Relaxed structures: Hf3ZrTi2N6

In Hf3ZrTi2N6, every Zr atom was replaced by Nb, Mo, Ta or W. Each began in the structure of Hf3ZrTi2N6, and the atoms and the lattice relaxed within its symmetry.

Hf3ZrTi2N6 (C2/m), relaxed in optB88-vdW (CP2K):
{"group": "C2/m", "cell": {"a": 9.963, "b": 4.464, "c": 6.295, "beta": 108.33}, "sites": [["Hf", "2c", 0, 0, 0.5], ["Hf", "4i", 0.166, 0.5, 0.829], ["N", "2b", 0, 0.5, 0], ["N", "2d", 0, 0.5, 0.5], ["N", "4i", 0.169, 0, 0.3389], ["N", "4i", 0.1706, 0, 0.8307], ["Ti", "4i", 0.1727, 0.5, 0.3418], ["Zr", "2a", 0, 0, 0]]}

Hf3NbTi2N6 (C2/m), relaxed in PBEsol (VASP):
{"group": "C2/m", "cell": {"a": 9.808, "b": 4.399, "c": 6.21, "beta": 108.42}, "sites": [["Hf", "2c", 0, 0, 0.5], ["Hf", "4i", 0.1677, 0.5, 0.8332], ["N", "2b", 0, 0.5, 0], ["N", "2d", 0, 0.5, 0.5], ["N", "4i", 0.1703, 0, 0.3409], ["N", "4i", 0.171, 0, 0.8289], ["Nb", "2a", 0, 0, 0], ["Ti", "4i", 0.1654, 0.5, 0.334]]}

Hf3NbTi2N6 (C2/m), relaxed in optB88-vdW (CP2K):
{"group": "C2/m", "cell": {"a": 9.885, "b": 4.433, "c": 6.258, "beta": 108.44}, "sites": [["Hf", "2c", 0, 0, 0.5], ["Hf", "4i", 0.1681, 0.5, 0.833], ["N", "2b", 0, 0.5, 0], ["N", "2d", 0, 0.5, 0.5], ["N", "4i", 0.1707, 0, 0.3418], ["N", "4i", 0.1716, 0, 0.8284], ["Nb", "2a", 0, 0, 0], ["Ti", "4i", 0.165, 0.5, 0.334]]}

Hf3MoTi2N6 (C2/m), unstable to distortion according to a learned potential, relaxed in PBEsol (VASP):
{"group": "C2/m", "cell": {"a": 9.79, "b": 4.38, "c": 6.188, "beta": 108.36}, "sites": [["Hf", "2c", 0, 0, 0.5], ["Hf", "4i", 0.1692, 0.5, 0.8342], ["Mo", "2a", 0, 0, 0], ["N", "2b", 0, 0.5, 0], ["N", "2d", 0, 0.5, 0.5], ["N", "4i", 0.1716, 0, 0.343], ["N", "4i", 0.1727, 0, 0.8276], ["Ti", "4i", 0.1564, 0.5, 0.3259]]}

Hf3MoTi2N6 (C2/m), unstable to distortion according to a learned potential, relaxed in optB88-vdW (CP2K):
{"group": "C2/m", "cell": {"a": 9.861, "b": 4.415, "c": 6.239, "beta": 108.37}, "sites": [["Hf", "2c", 0, 0, 0.5], ["Hf", "4i", 0.1703, 0.5, 0.834], ["Mo", "2a", 0, 0, 0], ["N", "2b", 0, 0.5, 0], ["N", "2d", 0, 0.5, 0.5], ["N", "4i", 0.1722, 0, 0.3447], ["N", "4i", 0.1735, 0, 0.8268], ["Ti", "4i", 0.1549, 0.5, 0.3245]]}

Hf3TaTi2N6 (C2/m), relaxed in PBEsol (VASP):
{"group": "C2/m", "cell": {"a": 9.813, "b": 4.399, "c": 6.208, "beta": 108.4}, "sites": [["Hf", "2c", 0, 0, 0.5], ["Hf", "4i", 0.1665, 0.5, 0.8321], ["N", "2b", 0, 0.5, 0], ["N", "2d", 0, 0.5, 0.5], ["N", "4i", 0.1672, 0, 0.3345], ["N", "4i", 0.1686, 0, 0.8316], ["Ta", "2a", 0, 0, 0], ["Ti", "4i", 0.1696, 0.5, 0.3389]]}

Hf3TaTi2N6 (C2/m), relaxed in optB88-vdW (CP2K):
{"group": "C2/m", "cell": {"a": 9.888, "b": 4.426, "c": 6.251, "beta": 108.41}, "sites": [["Hf", "2c", 0, 0, 0.5], ["Hf", "4i", 0.1661, 0.5, 0.8317], ["N", "2b", 0, 0.5, 0], ["N", "2d", 0, 0.5, 0.5], ["N", "4i", 0.1654, 0, 0.3309], ["N", "4i", 0.168, 0, 0.8327], ["Ta", "2a", 0, 0, 0], ["Ti", "4i", 0.1717, 0.5, 0.3424]]}

Hf3WTi2N6 (C2/m), unstable to distortion according to a learned potential, relaxed in PBEsol (VASP):
{"group": "C2/m", "cell": {"a": 9.781, "b": 4.378, "c": 6.196, "beta": 108.5}, "sites": [["Hf", "2c", 0, 0, 0.5], ["Hf", "4i", 0.1685, 0.5, 0.8338], ["N", "2b", 0, 0.5, 0], ["N", "2d", 0, 0.5, 0.5], ["N", "4i", 0.1694, 0, 0.3388], ["N", "4i", 0.1711, 0, 0.8293], ["Ti", "4i", 0.1609, 0.5, 0.3337], ["W", "2a", 0, 0, 0]]}

Hf3WTi2N6 (C2/m), unstable to distortion according to a learned potential, relaxed in optB88-vdW (CP2K):
{"group": "C2/m", "cell": {"a": 9.851, "b": 4.409, "c": 6.243, "beta": 108.52}, "sites": [["Hf", "2c", 0, 0, 0.5], ["Hf", "4i", 0.1688, 0.5, 0.8341], ["N", "2b", 0, 0.5, 0], ["N", "2d", 0, 0.5, 0.5], ["N", "4i", 0.1691, 0, 0.3381], ["N", "4i", 0.1711, 0, 0.829], ["Ti", "4i", 0.1611, 0.5, 0.3349], ["W", "2a", 0, 0, 0]]}

Hf3WTi2N6 (C2/m), held on the lattice of Hf3ZrTi2N6, relaxed in r2SCAN (VASP):
{"group": "C2/m", "cell": {"a": 9.952, "b": 4.458, "c": 6.286, "beta": 108.34}, "sites": [["Hf", "2c", 0, 0, 0.5], ["Hf", "4i", 0.1706, 0.5, 0.8338], ["N", "2b", 0, 0.5, 0], ["N", "2d", 0, 0.5, 0.5], ["N", "4i", 0.1706, 0, 0.3415], ["N", "4i", 0.1721, 0, 0.8282], ["Ti", "4i", 0.1553, 0.5, 0.3246], ["W", "2a", 0, 0, 0]]}

Hf3WTi2N6 (C2/m), held on the lattice of Hf3ZrTi2N6, relaxed in PBEsol (VASP):
{"group": "C2/m", "cell": {"a": 9.892, "b": 4.432, "c": 6.246, "beta": 108.35}, "sites": [["Hf", "2c", 0, 0, 0.5], ["Hf", "4i", 0.1689, 0.5, 0.8337], ["N", "2b", 0, 0.5, 0], ["N", "2d", 0, 0.5, 0.5], ["N", "4i", 0.1693, 0, 0.3386], ["N", "4i", 0.171, 0, 0.8296], ["Ti", "4i", 0.1595, 0.5, 0.3312], ["W", "2a", 0, 0, 0]]}

Hf3WTi2N6 (C2/m), held on the lattice of Hf3ZrTi2N6, relaxed in optB88-vdW (CP2K):
{"group": "C2/m", "cell": {"a": 9.963, "b": 4.464, "c": 6.295, "beta": 108.33}, "sites": [["Hf", "2c", 0, 0, 0.5], ["Hf", "4i", 0.1695, 0.5, 0.834], ["N", "2b", 0, 0.5, 0], ["N", "2d", 0, 0.5, 0.5], ["N", "4i", 0.1691, 0, 0.3383], ["N", "4i", 0.1711, 0, 0.8292], ["Ti", "4i", 0.1594, 0.5, 0.332], ["W", "2a", 0, 0, 0]]}
